InSbS4 (I-4)

InSbS4 was built from InPS4 (I-4) by replacing P by Sb.

VASP relaxed the cell in r2SCAN, with PBE PAW potentials (S, In_d, Sb), a 450 eV cutoff, Gaussian smearing of 0.02 eV. That geometry also served for the hybrid HSE06 (VASP).

Computing times, on virtual CPUs of a shared Intel Xeon server
Method | k-points | One run
r2SCAN (VASP) | 7×7×7 | 4 min on 1 CPU
HLE17 (VASP) | 7×7×7 | 5.8 min on 1 CPU
SCAN (VASP) | 7×7×7 | 4.5 min on 2 CPUs
HSE06 (VASP) | 4×4×4 | 4.9 min on 8 CPUs
DD-r2SCANH (VASP) | 4×4×4 | 4.1 min on 8 CPUs
HSE06+BSE (VASP) | 7×7×7 | 43 min on 16 CPUs
One run is the wall time to compute the 6-atom cell from scratch, at fixed geometry with those k-points, plus any analysis of its bands, orbitals and charges, which differs between methods. One run of DD-r2SCANH (VASP) leaves out the run for its permittivity. The time of a method with +BSE in its name includes its semilocal bands and screening, but not the run whose gap it borrows.

Spin-orbit coupling is left out of the gap, though the crystal holds Sb. The formation energy's elemental references include the S8 molecule. A mobility here is the drift mobility that phonons alone allow, with no impurities, defects or alloy disorder; a Hall mobility can be 0.6 to 2 times that. It is from the Boltzmann equation at the r2SCAN geometry, with bands fitted to a separate HSE06 run and spin–orbit coupling added. The phonons and couplings are PBEsol's, as the program for them takes no meta-GGA. The phonons are adjusted to match the speeds of sound and zone-centre vibrations of r2SCAN (VASP), and PBEsol's permittivity is lowered by a rule tuned to measured ones. In tests with r2SCAN the mobility was 0.7 to 1.2 times the highest measured one for the purest crystals (Si, Ge, GaAs and InP). Across 33 crystals this ratio was typically 1.3, as it was with PBEsol, and between 0.8 and 5 in four cases out of five. A change of under about 10% can be numerical.

Property | Method and value
Band gap (eV) | r2SCAN gives 2.28, HSE06 gives 2.95
Formation energy (eV/atom) | r2SCAN gives −0.349
Volume per atom (Å³) | r2SCAN gives 28.79
Electron mobility at 300 K (mean over directions), in cm²/(V s) | r2SCAN gives 66.3

In r2SCAN the gap is direct; the valence edge is mainly S p. PBEsol in the program Quantum ESPRESSO disagrees on the formation energy, giving −0.211 eV/atom. The machine-learned potential PET-OMat-S disagrees on the volume per atom, giving 30.99 Å³. Excitons were added by the Bethe-Salpeter equation (HSE06+BSE, in VASP), on r2SCAN bands moved rigidly to the gap of HSE06. In tests, such excitons' binding energies lay 10 to 90% above those of published calculations. The ions are held still. In a polar crystal their screening weakens the real binding, at times severalfold if it is well under 1 eV. HSE06's gap is often 1 to 3 eV too narrow in a wide-gap crystal, and about 1 eV in a thin film, which puts the excitons too low by as much, and an index up to 15% too high. In HSE06+BSE, the lowest direct exciton's binding energy is 0.46 eV and the lowest bright exciton's energy is 2.49 eV. The binding energy counts from the smallest direct gap, and that exciton is bright.

At 0 K, r2SCAN finds no imaginary vibration at the zone centre.

The crystal is tetragonal (I-4). Its primitive cell in POSCAR format:
InSbS4
1.0
-2.9519 2.9519 4.9563
2.9519 -2.9519 4.9563
2.9519 2.9519 -4.9563
Sb S In
1 4 1
Direct
0.25 0.75 0.5
0.1471 0.6298 0.0235
0.3702 0.3937 0.5173
0.6063 0.1236 0.9765
0.8764 0.8529 0.4827
0 0 0